Relaxed structures: HfN

In HfN, every Hf atom was replaced by Zr, Nb or Ta. Each began in the structure of HfN, and the atoms and the lattice relaxed within its symmetry.

HfN (P63/mmc), relaxed in PBEsol (VASP):
{"group": "P6_3/mmc", "cell": {"a": 3.12, "c": 5.379}, "sites": [["Hf", "2c", "1/3", "2/3", 0.25], ["N", "2a", 0, 0, 0]]}

TaN (P63/mmc), held on the lattice of HfN, relaxed in PBEsol (VASP):
{"group": "P6_3/mmc", "cell": {"a": 3.12, "c": 5.379}, "sites": [["N", "2a", 0, 0, 0], ["Ta", "2c", "1/3", "2/3", 0.25]]}
